Relaxed structures: TiCo2B4

In TiCo2B4, every Co atom was replaced by Mn or Ir. Each began in the structure of TiCo2B4, and the atoms and the lattice relaxed within its symmetry.

TiCo2B4 (Immm), relaxed in PBEsol (GPAW):
{"group": "Immm", "cell": {"a": 2.979, "b": 3.052, "c": 12.265}, "sites": [["B", "4i", 0, 0, 0.4272], ["B", "4j", 0, 0.5, 0.1501], ["Co", "4j", 0, 0.5, 0.3145], ["Ti", "2a", 0, 0, 0]]}

TiMn2B4 (Immm), spin-polarized, relaxed in PBEsol (GPAW):
{"group": "Immm", "cell": {"a": 2.97, "b": 3.069, "c": 12.716}, "sites": [["B", "4i", 0, 0, 0.4303], ["B", "4j", 0, 0.5, 0.1447], ["Mn", "4j", 0, 0.5, 0.3132], ["Ti", "2a", 0, 0, 0]]}

TiIr2B4 (Immm), held on the lattice of TiCo2B4, relaxed in r2SCAN (VASP):
{"group": "Immm", "cell": {"a": 2.989, "b": 3.071, "c": 12.261}, "sites": [["B", "4i", 0, 0, 0.4331], ["B", "4j", 0, 0.5, 0.1422], ["Ir", "4j", 0, 0.5, 0.3178], ["Ti", "2a", 0, 0, 0]]}

TiIr2B4 (Immm), held on the lattice of TiCo2B4, relaxed in PBEsol (GPAW):
{"group": "Immm", "cell": {"a": 2.979, "b": 3.052, "c": 12.265}, "sites": [["B", "4i", 0, 0, 0.433], ["B", "4j", 0, 0.5, 0.1423], ["Ir", "4j", 0, 0.5, 0.3177], ["Ti", "2a", 0, 0, 0]]}
